Relaxed structures: GaAlAs2

The amount of Sn in GaAlAs2 was varied, by putting it in place of one Ga atom (site 2 of 2) in cells of 32 and 16 atoms. In each cell the atoms and the lattice relaxed.

Sn substituting for Ga (site 2 of 2) in GaAlAs2 (R3m), 12.5% Sn, relaxed in r2SCAN (VASP):
{"group": "R3m", "cell": {"a": 8.105, "c": 39.33}, "sites": [["Al", "3a", 0, 0, 0.0001], ["Al", "3a", 0, 0, 0.7495], ["Al", "9b", 0.0003, 0.5001, 0.75], ["Al", "9b", 0.1689, 0.3377, 0.334], ["As", "3a", 0, 0, 0.0628], ["As", "3a", 0, 0, 0.3161], ["As", "3a", 0, 0, 0.5625], ["As", "3a", 0, 0, 0.8116], ["As", "9b", 0, 0.5, 0.063], ["As", "9b", 0.0201, 0.5101, 0.5613], ["As", "9b", 0.1669, 0.3337, 0.6464], ["As", "9b", 0.167, 0.3339, 0.146], ["Ga", "3a", 0, 0, 0.4996], ["Ga", "9b", 0.0015, 0.5008, 0.4984], ["Ga", "9b", 0.0042, 0.5021, 0.2505], ["Sn", "3a", 0, 0, 0.2491]]}

Sn substituting for Ga (site 2 of 2) in GaAlAs2 (R3m), 12.5% Sn, relaxed in PBEsol (VASP):
{"group": "R3m", "cell": {"a": 8.102, "c": 39.343}, "sites": [["Al", "3a", 0, 0, 0.2504], ["Al", "3a", 0, 0, 0.9998], ["Al", "9b", 0.0046, 0.5023, 0.9994], ["Al", "9b", 0.1668, 0.3335, 0.5833], ["As", "3a", 0, 0, 0.1881], ["As", "3a", 0, 0, 0.4377], ["As", "3a", 0, 0, 0.6841], ["As", "3a", 0, 0, 0.9371], ["As", "9b", 0.0006, 0.5003, 0.687], ["As", "9b", 0.0008, 0.5004, 0.1872], ["As", "9b", 0.1667, 0.3335, 0.2703], ["As", "9b", 0.1767, 0.3534, 0.7722], ["Ga", "3a", 0, 0, 0.5005], ["Ga", "9b", 0.1673, 0.3346, 0.835], ["Ga", "9b", 0.1689, 0.3379, 0.0828], ["Sn", "3a", 0, 0, 0.7509]]}

Sn substituting for Ga (site 2 of 2) in GaAlAs2 (R3m), 25% Sn, spin-polarized, relaxed in r2SCAN (VASP):
16
Lattice="4.0324 0 0 -2.0162 -3.4922 0 0 -2.3281 -27.1368" pbc="T T T"
As 0 -4.656 -26.723
Sn 0 -4.656 -23.765
As 2.016 -3.492 -22.464
Ga 2.016 -3.492 -19.989
As 0 -2.328 -19.191
Al 0 -2.328 -16.719
As 0 -4.656 -15.916
Al 2.016 -1.164 -13.445
As 2.016 -3.492 -12.649
Ga 2.016 -3.492 -10.181
As 0 -2.328 -9.377
Ga 0 -2.328 -6.921
As 2.016 -1.164 -6.108
Al 2.016 -1.164 -3.644
As 2.016 -3.492 -2.843
Al 2.016 -3.492 -0.375

Sn substituting for Ga (site 2 of 2) in GaAlAs2 (R3m), 25% Sn, spin-polarized, relaxed in PBEsol (VASP):
16
Lattice="4.0321 0 0 -2.016 -3.4919 0 0 -2.3279 -27.0479" pbc="T T T"
As 0 -4.656 -26.583
Sn 0 -4.656 -23.723
As 2.016 -3.492 -22.429
Ga 2.016 -3.492 -19.95
As 0 -2.328 -19.162
Al 0 -2.328 -16.683
As 0 -4.656 -15.878
Al 2.016 -1.164 -13.406
As 2.016 -3.492 -12.605
Ga 2.016 -3.492 -10.142
As 0 -2.328 -9.339
Ga 0 -2.328 -6.885
As 2.016 -1.164 -6.075
Al 2.016 -1.164 -3.612
As 2.016 -3.492 -2.804
Al 2.016 -3.492 -0.344
